Relaxed structures: Si

One point defect at a time was put into pure Si: Si vacancy; O interstitial. The perfect cell has 32 atoms. Its lattice was held, and the atoms relaxed.

A neutral O interstitial in Si (Fd-3m), 32-atom cell, relaxed in PBE (GPAW):
{"group": "C2", "cell": {"a": 10.951, "b": 15.487, "c": 9.484, "beta": 125.26}, "sites": [["O", "2b", 0, 0.2228, 0.5], ["Si", "4c", 0, 0.0027, 0.3741], ["Si", "4c", 0, 0.2484, 0.3315], ["Si", "4c", 0.0003, 0.5019, 0.3747], ["Si", "4c", 0.0018, 0.7513, 0.3779], ["Si", "4c", 0.1242, 0.8766, 0.3752], ["Si", "4c", 0.1251, 0.8765, 0.1248], ["Si", "4c", 0.1253, 0.3766, 0.1245], ["Si", "4c", 0.1258, 0.6267, 0.1247], ["Si", "4c", 0.1265, 0.6269, 0.3766], ["Si", "4c", 0.1269, 0.3786, 0.3729], ["Si", "4c", 0.1286, 0.1226, 0.116], ["Si", "4c", 0.1303, 0.1219, 0.3612], ["Si", "4c", 0.2432, 0.7521, 0.1103], ["Si", "4c", 0.2461, 0.7512, 0.8666], ["Si", "4c", 0.2472, 0.4987, 0.8784], ["Si", "4c", 0.2495, 0.5007, 0.1266]]}
